Relaxed structures: SnTe

The amount of S in SnTe was varied, by putting it in place of one Te atom in cells of 54, 32 and 16 atoms. In each cell the atoms and the lattice relaxed.

SnTe (Fm-3m), relaxed in rSCAN (VASP):
{"group": "Fm-3m", "cell": {"a": 6.385}, "sites": [["Sn", "4a", 0, 0, 0], ["Te", "4b", 0, 0, 0.5]]}

S substituting for Te in SnTe (Fm-3m), 3.7% S, relaxed in r2SCAN (our DFT code):
{"group": "R3m", "cell": {"a": 13.423, "c": 34.131}, "sites": [["S", "3a", 0, 0, 0.5126], ["Sn", "3a", 0, 0, 0.3298], ["Sn", "3a", 0, 0, 0.6637], ["Sn", "3a", 0, 0, 0.9943], ["Sn", "9b", 0.1022, 0.2044, 0.5504], ["Sn", "9b", 0.1107, 0.5554, 0.8851], ["Sn", "9b", 0.1109, 0.5554, 0.5518], ["Sn", "9b", 0.2213, 0.4426, 0.7754], ["Sn", "9b", 0.2219, 0.4437, 0.4408], ["Sn", "9b", 0.2222, 0.4443, 0.1076], ["Sn", "18c", 0.0001, 0.3326, 0.9964], ["Te", "3a", 0, 0, 0.1711], ["Te", "3a", 0, 0, 0.8378], ["Te", "9b", 0.1079, 0.554, 0.7281], ["Te", "9b", 0.1105, 0.5552, 0.0595], ["Te", "9b", 0.1108, 0.5554, 0.3936], ["Te", "9b", 0.2219, 0.4439, 0.949], ["Te", "9b", 0.222, 0.111, 0.6159], ["Te", "9b", 0.2221, 0.4442, 0.6149], ["Te", "18c", 0.0023, 0.3354, 0.1713]]}

S substituting for Te in SnTe (Fm-3m), 3.7% S, relaxed in PBEsol (our DFT code):
{"group": "R3m", "cell": {"a": 13.288, "c": 32.762}, "sites": [["S", "3a", 0, 0, 0.5058], ["Sn", "3a", 0, 0, 0.3326], ["Sn", "3a", 0, 0, 0.666], ["Sn", "3a", 0, 0, 0.9967], ["Sn", "9b", 0.1021, 0.2043, 0.5507], ["Sn", "9b", 0.1107, 0.5553, 0.888], ["Sn", "9b", 0.1111, 0.5555, 0.5546], ["Sn", "9b", 0.2178, 0.1089, 0.4445], ["Sn", "9b", 0.2219, 0.4438, 0.4436], ["Sn", "9b", 0.2221, 0.111, 0.1104], ["Sn", "18c", 0.0012, 0.3338, 0.6655], ["Te", "3a", 0, 0, 0.1691], ["Te", "3a", 0, 0, 0.8357], ["Te", "9b", 0.1061, 0.5531, 0.7258], ["Te", "9b", 0.1108, 0.5554, 0.3914], ["Te", "9b", 0.1111, 0.2222, 0.3911], ["Te", "9b", 0.2209, 0.4417, 0.6123], ["Te", "9b", 0.2217, 0.1109, 0.6134], ["Te", "9b", 0.222, 0.4441, 0.9469], ["Te", "18c", 0.0009, 0.3342, 0.1691]]}

S substituting for Te in SnTe (Fm-3m), 3.7% S, relaxed in HSE06 (our DFT code):
{"group": "R3m", "cell": {"a": 13.379, "c": 33.78}, "sites": [["S", "3a", 0, 0, 0.5117], ["Sn", "3a", 0, 0, 0.33], ["Sn", "3a", 0, 0, 0.6644], ["Sn", "3a", 0, 0, 0.9945], ["Sn", "9b", 0.1021, 0.2042, 0.5505], ["Sn", "9b", 0.1104, 0.5552, 0.8857], ["Sn", "9b", 0.111, 0.5555, 0.5521], ["Sn", "9b", 0.2216, 0.4431, 0.7759], ["Sn", "9b", 0.2217, 0.4434, 0.4412], ["Sn", "9b", 0.2221, 0.4442, 0.1079], ["Sn", "18c", 0.0011, 0.3342, 0.6635], ["Te", "3a", 0, 0, 0.1707], ["Te", "3a", 0, 0, 0.8375], ["Te", "9b", 0.1079, 0.554, 0.7276], ["Te", "9b", 0.1105, 0.5553, 0.0593], ["Te", "9b", 0.1109, 0.5555, 0.3932], ["Te", "9b", 0.2219, 0.4438, 0.6145], ["Te", "9b", 0.2219, 0.111, 0.6154], ["Te", "9b", 0.222, 0.444, 0.9487], ["Te", "18c", 0.0019, 0.335, 0.1709]]}

S substituting for Te in SnTe (Fm-3m), 6.25% S, relaxed in r2SCAN (our DFT code):
{"group": "R3m", "cell": {"a": 17.87, "c": 11.299}, "sites": [["S", "3a", 0, 0, 0.4641], ["Sn", "3a", 0, 0, 0.0094], ["Sn", "9b", 0.0003, 0.5002, 0.0116], ["Sn", "9b", 0.084, 0.1679, 0.6803], ["Sn", "9b", 0.1525, 0.0763, 0.3491], ["Sn", "18c", 0.0818, 0.4145, 0.6768], ["Te", "9b", 0.0024, 0.5012, 0.4892], ["Te", "9b", 0.0839, 0.1679, 0.1559], ["Te", "9b", 0.1677, 0.0839, 0.8276], ["Te", "18c", 0.0001, 0.248, 0.491]]}

S substituting for Te in SnTe (Fm-3m), 6.25% S, relaxed in PBEsol (our DFT code):
{"group": "R3m", "cell": {"a": 17.706, "c": 10.903}, "sites": [["S", "3a", 0, 0, 0.4802], ["Sn", "3a", 0, 0, 0.0007], ["Sn", "9b", 0.0001, 0.5, 0.0006], ["Sn", "9b", 0.0839, 0.1678, 0.6705], ["Sn", "9b", 0.1521, 0.0761, 0.3467], ["Sn", "18c", 0.0837, 0.4149, 0.67], ["Te", "9b", 0.002, 0.501, 0.4969], ["Te", "9b", 0.0835, 0.1671, 0.1628], ["Te", "9b", 0.1671, 0.0836, 0.8312], ["Te", "18c", 0.0841, 0.4174, 0.1633]]}

S substituting for Te in SnTe (Fm-3m), 6.25% S, relaxed in HSE06 (our DFT code):
{"group": "R3m", "cell": {"a": 17.832, "c": 11.255}, "sites": [["S", "3a", 0, 0, 0.4635], ["Sn", "3a", 0, 0, 0.0089], ["Sn", "9b", 0.0004, 0.5002, 0.0113], ["Sn", "9b", 0.0842, 0.1684, 0.679], ["Sn", "9b", 0.1526, 0.0763, 0.3474], ["Sn", "18c", 0.082, 0.4143, 0.6756], ["Te", "9b", 0.0021, 0.5011, 0.4891], ["Te", "9b", 0.0838, 0.1676, 0.1561], ["Te", "9b", 0.1678, 0.0839, 0.8277], ["Te", "18c", 0.0002, 0.2483, 0.4914]]}

S substituting for Te in SnTe (Fm-3m), 12.5% S, relaxed in r2SCAN (our DFT code):
{"group": "R3m", "cell": {"a": 8.895, "c": 22.613}, "sites": [["S", "3a", 0, 0, 0.2327], ["Sn", "3a", 0, 0, 0.0053], ["Sn", "3a", 0, 0, 0.5064], ["Sn", "9b", 0.1698, 0.3396, 0.3378], ["Sn", "9b", 0.1806, 0.3613, 0.8415], ["Te", "3a", 0, 0, 0.7428], ["Te", "9b", 0, 0.5, 0.2458], ["Te", "9b", 0.0005, 0.5003, 0.7459]]}

S substituting for Te in SnTe (Fm-3m), 12.5% S, relaxed in PBEsol (our DFT code):
{"group": "R3m", "cell": {"a": 8.805, "c": 21.834}, "sites": [["S", "3a", 0, 0, 0.2399], ["Sn", "3a", 0, 0, 0.0007], ["Sn", "3a", 0, 0, 0.5011], ["Sn", "9b", 0.1695, 0.339, 0.3351], ["Sn", "9b", 0.1813, 0.3626, 0.8404], ["Te", "3a", 0, 0, 0.747], ["Te", "9b", 0.0005, 0.5003, 0.7476], ["Te", "9b", 0.1667, 0.3334, 0.5807]]}

S substituting for Te in SnTe (Fm-3m), 12.5% S, relaxed in rSCAN (VASP):
{"group": "R3m", "cell": {"a": 8.895, "c": 22.721}, "sites": [["S", "3a", 0, 0, 0.2324], ["Sn", "3a", 0, 0, 0.0057], ["Sn", "3a", 0, 0, 0.5069], ["Sn", "9b", 0.1694, 0.3388, 0.3381], ["Sn", "9b", 0.1803, 0.3606, 0.8417], ["Te", "3a", 0, 0, 0.7426], ["Te", "9b", 0.0004, 0.5002, 0.7456], ["Te", "9b", 0.1667, 0.3334, 0.5788]]}

S substituting for Te in SnTe (Fm-3m), 12.5% S, relaxed in HSE06 (our DFT code):
{"group": "R3m", "cell": {"a": 8.882, "c": 22.498}, "sites": [["S", "3a", 0, 0, 0.2337], ["Sn", "3a", 0, 0, 0.0049], ["Sn", "3a", 0, 0, 0.5059], ["Sn", "9b", 0.1703, 0.3406, 0.3377], ["Sn", "9b", 0.181, 0.3619, 0.8415], ["Te", "3a", 0, 0, 0.7436], ["Te", "9b", 0.1667, 0.3335, 0.0792], ["Te", "9b", 0.167, 0.3339, 0.579]]}
